Relaxed structures: Ta4Pt

In Ta4Pt, one Pt atom in 5 was replaced by Ni or Pd. All runs used one cell of 25 atoms, in which the atoms and the lattice relaxed.

Ta4Pt (I4/m), relaxed in r2SCAN+rVV10:
{"group": "I4/m", "cell": {"a": 7.113, "c": 3.401}, "sites": [["Pt", "2a", 0, 0, 0], ["Ta", "8h", 0.1019, 0.3023, 0.5]]}

Ta4Pt (I4/m), relaxed in HSE06:
{"group": "I4/m", "cell": {"a": 7.129, "c": 3.418}, "sites": [["Pt", "2a", 0, 0, 0], ["Ta", "8h", 0.1017, 0.3027, 0.5]]}

Ta4Pt (I4/m), relaxed in HISS:
{"group": "I4/m", "cell": {"a": 7.114, "c": 3.416}, "sites": [["Pt", "2a", 0, 0, 0], ["Ta", "8h", 0.1014, 0.3022, 0.5]]}

Ni substituting for Pt in Ta4Pt (I4/m), 1 in 5, relaxed in r2SCAN:
{"group": "I4/m", "cell": {"a": 7.128, "c": 16.972}, "sites": [["Ni", "2a", 0, 0, 0], ["Pt", "4e", 0, 0, 0.1986], ["Pt", "4e", 0, 0, 0.4002], ["Ta", "8h", 0.1015, 0.3032, 0.5], ["Ta", "16i", 0.0999, 0.2991, 0.0989], ["Ta", "16i", 0.1014, 0.3023, 0.3004]]}

Ni substituting for Pt in Ta4Pt (I4/m), 1 in 5, relaxed in PBEsol:
{"group": "I4/m", "cell": {"a": 7.083, "c": 16.876}, "sites": [["Ni", "2a", 0, 0, 0], ["Pt", "4e", 0, 0, 0.1987], ["Pt", "4e", 0, 0, 0.4004], ["Ta", "8h", 0.1018, 0.3034, 0.5], ["Ta", "16i", 0.1002, 0.2992, 0.0989], ["Ta", "16i", 0.1017, 0.3024, 0.3004]]}

Ni substituting for Pt in Ta4Pt (I4/m), 1 in 5, relaxed in r2SCAN+rVV10:
{"group": "I4/m", "cell": {"a": 7.105, "c": 16.923}, "sites": [["Ni", "2a", 0, 0, 0], ["Pt", "4e", 0, 0, 0.1988], ["Pt", "4e", 0, 0, 0.4002], ["Ta", "8h", 0.1015, 0.3031, 0.5], ["Ta", "16i", 0.1, 0.2989, 0.0989], ["Ta", "16i", 0.1015, 0.3023, 0.3004]]}

Ni substituting for Pt in Ta4Pt (I4/m), 1 in 5, relaxed in HSE06:
{"group": "I4/m", "cell": {"a": 7.125, "c": 16.999}, "sites": [["Ni", "2a", 0, 0, 0], ["Pt", "4e", 0, 0, 0.1994], ["Pt", "4e", 0, 0, 0.3989], ["Ta", "8h", 0.1005, 0.3029, 0.5], ["Ta", "16i", 0.0997, 0.2992, 0.099], ["Ta", "16i", 0.1016, 0.303, 0.3005]]}

Pd substituting for Pt in Ta4Pt (I4/m), 1 in 5, relaxed in r2SCAN:
{"group": "I4/m", "cell": {"a": 7.142, "c": 17.035}, "sites": [["Pd", "2a", 0, 0, 0], ["Pt", "4e", 0, 0, 0.1992], ["Pt", "4e", 0, 0, 0.3995], ["Ta", "8h", 0.1011, 0.3023, 0.5], ["Ta", "16i", 0.1014, 0.3028, 0.1001], ["Ta", "16i", 0.1018, 0.3023, 0.3]]}

Pd substituting for Pt in Ta4Pt (I4/m), 1 in 5, relaxed in PBEsol:
{"group": "I4/m", "cell": {"a": 7.098, "c": 16.933}, "sites": [["Pd", "2a", 0, 0, 0], ["Pt", "4e", 0, 0, 0.1991], ["Pt", "4e", 0, 0, 0.3999], ["Ta", "8h", 0.1015, 0.3027, 0.5], ["Ta", "16i", 0.1018, 0.3029, 0.1001], ["Ta", "16i", 0.1021, 0.3023, 0.3]]}

Pd substituting for Pt in Ta4Pt (I4/m), 1 in 5, relaxed in r2SCAN+rVV10:
{"group": "I4/m", "cell": {"a": 7.12, "c": 16.981}, "sites": [["Pd", "2a", 0, 0, 0], ["Pt", "4e", 0, 0, 0.1993], ["Pt", "4e", 0, 0, 0.3995], ["Ta", "8h", 0.1012, 0.3023, 0.5], ["Ta", "16i", 0.1015, 0.3026, 0.1001], ["Ta", "16i", 0.1019, 0.3022, 0.3]]}

Pd substituting for Pt in Ta4Pt (I4/m), 1 in 5, relaxed in HSE06:
{"group": "I4/m", "cell": {"a": 7.136, "c": 17.07}, "sites": [["Pd", "2a", 0, 0, 0], ["Pt", "4e", 0, 0, 0.1999], ["Pt", "4e", 0, 0, 0.3987], ["Ta", "8h", 0.1007, 0.3022, 0.5], ["Ta", "16i", 0.1012, 0.303, 0.1002], ["Ta", "16i", 0.1019, 0.3028, 0.3]]}

Pd substituting for Pt in Ta4Pt (I4/m), 1 in 5, relaxed in HISS:
{"group": "I4/m", "cell": {"a": 7.123, "c": 17.05}, "sites": [["Pd", "2a", 0, 0, 0], ["Pt", "4e", 0, 0, 0.2004], ["Pt", "4e", 0, 0, 0.3978], ["Ta", "8h", 0.1001, 0.3013, 0.5], ["Ta", "16i", 0.1009, 0.3025, 0.1002], ["Ta", "16i", 0.1017, 0.3027, 0.3]]}
